Relaxed structures: MgSnAs2

In MgSnAs2, one Mg atom in 8 was replaced by Al, Ga or Sb. All runs used one cell of 32 atoms, in which the atoms and the lattice relaxed.

MgSnAs2 (I-42d), relaxed in TPSS (VASP):
{"group": "I-42d", "cell": {"a": 6.176, "c": 11.862}, "sites": [["As", "8d", 0.2491, 0.75, 0.125], ["Mg", "4b", 0, 0, 0.5], ["Sn", "4a", 0, 0, 0]]}

Al substituting for Mg in MgSnAs2 (I-42d), 1 in 8, relaxed in r2SCAN (VASP):
{"group": "I-4", "cell": {"a": 8.651, "c": 23.597}, "sites": [["Al", "2d", 0, 0.5, 0.75], ["As", "8g", 0.0002, 0.737, 0.6902], ["As", "8g", 0.0014, 0.2501, 0.187], ["As", "8g", 0.0021, 0.7556, 0.4345], ["As", "8g", 0.0021, 0.2517, 0.9397], ["Mg", "2a", 0, 0, 0], ["Mg", "2b", 0, 0, 0.5], ["Mg", "2c", 0, 0.5, 0.25], ["Mg", "8g", 0.2465, 0.2504, 0.8745], ["Sn", "4e", 0, 0, 0.2493], ["Sn", "4f", 0, 0.5, 0.0039], ["Sn", "8g", 0.2424, 0.7488, 0.8749]]}

Al substituting for Mg in MgSnAs2 (I-42d), 1 in 8, relaxed in PBEsol (VASP):
{"group": "I-4", "cell": {"a": 8.669, "c": 23.426}, "sites": [["Al", "2d", 0, 0.5, 0.75], ["As", "8g", 0.0002, 0.7379, 0.6903], ["As", "8g", 0.0017, 0.2499, 0.187], ["As", "8g", 0.0018, 0.2524, 0.94], ["As", "8g", 0.0022, 0.7556, 0.4343], ["Mg", "2a", 0, 0, 0], ["Mg", "2b", 0, 0, 0.5], ["Mg", "2c", 0, 0.5, 0.25], ["Mg", "8g", 0.2459, 0.2505, 0.8745], ["Sn", "4e", 0, 0, 0.2492], ["Sn", "4f", 0, 0.5, 0.0045], ["Sn", "8g", 0.2421, 0.7483, 0.8749]]}

Al substituting for Mg in MgSnAs2 (I-42d), 1 in 8, relaxed in TPSS (VASP):
{"group": "I-4", "cell": {"a": 8.721, "c": 23.728}, "sites": [["Al", "2d", 0, 0.5, 0.75], ["As", "8g", 0, 0.7369, 0.6903], ["As", "8g", 0.0014, 0.2501, 0.187], ["As", "8g", 0.0022, 0.252, 0.9399], ["As", "8g", 0.0023, 0.7558, 0.4343], ["Mg", "2a", 0, 0, 0], ["Mg", "2b", 0, 0, 0.5], ["Mg", "2c", 0, 0.5, 0.25], ["Mg", "8g", 0.2462, 0.2507, 0.8744], ["Sn", "4e", 0, 0, 0.2492], ["Sn", "4f", 0, 0.5, 0.0043], ["Sn", "8g", 0.2419, 0.7487, 0.8749]]}

Ga substituting for Mg in MgSnAs2 (I-42d), 1 in 8, relaxed in r2SCAN (VASP):
{"group": "I-4", "cell": {"a": 8.66, "c": 23.546}, "sites": [["As", "8g", 0.0011, 0.7375, 0.6899], ["As", "8g", 0.0016, 0.2517, 0.9397], ["As", "8g", 0.0018, 0.2496, 0.1872], ["As", "8g", 0.002, 0.7551, 0.4345], ["Ga", "2d", 0, 0.5, 0.75], ["Mg", "2a", 0, 0, 0], ["Mg", "2b", 0, 0, 0.5], ["Mg", "2c", 0, 0.5, 0.25], ["Mg", "8g", 0.2462, 0.2493, 0.8746], ["Sn", "4e", 0, 0, 0.2498], ["Sn", "4f", 0, 0.5, 0.0038], ["Sn", "8g", 0.2427, 0.7485, 0.8747]]}

Ga substituting for Mg in MgSnAs2 (I-42d), 1 in 8, relaxed in PBEsol (VASP):
{"group": "I-4", "cell": {"a": 8.676, "c": 23.374}, "sites": [["As", "8g", 0.0013, 0.2524, 0.9401], ["As", "8g", 0.0014, 0.7376, 0.69], ["As", "8g", 0.0022, 0.7554, 0.4342], ["As", "8g", 0.0023, 0.2494, 0.1872], ["Ga", "2d", 0, 0.5, 0.75], ["Mg", "2a", 0, 0, 0], ["Mg", "2b", 0, 0, 0.5], ["Mg", "2c", 0, 0.5, 0.25], ["Mg", "8g", 0.2455, 0.2491, 0.8746], ["Sn", "4e", 0, 0, 0.2498], ["Sn", "4f", 0, 0.5, 0.0044], ["Sn", "8g", 0.2422, 0.7479, 0.8747]]}

Ga substituting for Mg in MgSnAs2 (I-42d), 1 in 8, relaxed in TPSS (VASP):
{"group": "I-4", "cell": {"a": 8.732, "c": 23.692}, "sites": [["As", "8g", 0.0007, 0.738, 0.6899], ["As", "8g", 0.0016, 0.2518, 0.9397], ["As", "8g", 0.0018, 0.2498, 0.1872], ["As", "8g", 0.0022, 0.755, 0.4346], ["Ga", "2d", 0, 0.5, 0.75], ["Mg", "2a", 0, 0, 0], ["Mg", "2b", 0, 0, 0.5], ["Mg", "2c", 0, 0.5, 0.25], ["Mg", "8g", 0.2463, 0.2495, 0.8746], ["Sn", "4e", 0, 0, 0.2496], ["Sn", "4f", 0, 0.5, 0.0039], ["Sn", "8g", 0.2426, 0.7487, 0.8748]]}

Sb substituting for Mg in MgSnAs2 (I-42d), 1 in 8, spin-polarized, relaxed in r2SCAN (VASP):
{"group": "I-4", "cell": {"a": 8.783, "c": 23.522}, "sites": [["As", "8g", 0.0002, 0.2512, 0.9383], ["As", "8g", 0.0003, 0.2506, 0.1871], ["As", "8g", 0.0012, 0.2503, 0.4377], ["As", "8g", 0.0017, 0.762, 0.6858], ["Mg", "2a", 0, 0, 0], ["Mg", "2b", 0, 0, 0.5], ["Mg", "2c", 0, 0.5, 0.25], ["Mg", "8g", 0.245, 0.7516, 0.1237], ["Sb", "2d", 0, 0.5, 0.75], ["Sn", "4e", 0, 0, 0.2473], ["Sn", "4f", 0, 0.5, 0.0004], ["Sn", "8g", 0.2469, 0.2496, 0.1236]]}

Sb substituting for Mg in MgSnAs2 (I-42d), 1 in 8, spin-polarized, relaxed in PBEsol (VASP):
{"group": "I-4", "cell": {"a": 8.799, "c": 23.318}, "sites": [["As", "8g", 0.0003, 0.7483, 0.9388], ["As", "8g", 0.0007, 0.2504, 0.1872], ["As", "8g", 0.0008, 0.2497, 0.4372], ["As", "8g", 0.0021, 0.7608, 0.6858], ["Mg", "2a", 0, 0, 0], ["Mg", "2b", 0, 0, 0.5], ["Mg", "2c", 0, 0.5, 0.25], ["Mg", "8g", 0.2445, 0.7527, 0.1236], ["Sb", "2d", 0, 0.5, 0.75], ["Sn", "4e", 0, 0, 0.2475], ["Sn", "4f", 0, 0.5, 0.0012], ["Sn", "8g", 0.2473, 0.2487, 0.1238]]}

Sb substituting for Mg in MgSnAs2 (I-42d), 1 in 8, spin-polarized, relaxed in TPSS (VASP):
{"group": "I-4", "cell": {"a": 8.854, "c": 23.646}, "sites": [["As", "8g", 0.0001, 0.2513, 0.9385], ["As", "8g", 0.0003, 0.2506, 0.1871], ["As", "8g", 0.0012, 0.25, 0.4375], ["As", "8g", 0.0014, 0.7614, 0.6858], ["Mg", "2a", 0, 0, 0], ["Mg", "2b", 0, 0, 0.5], ["Mg", "2c", 0, 0.5, 0.25], ["Mg", "8g", 0.245, 0.7522, 0.1237], ["Sb", "2d", 0, 0.5, 0.75], ["Sn", "4e", 0, 0, 0.2473], ["Sn", "4f", 0, 0.5, 0.0008], ["Sn", "8g", 0.2467, 0.2492, 0.1235]]}
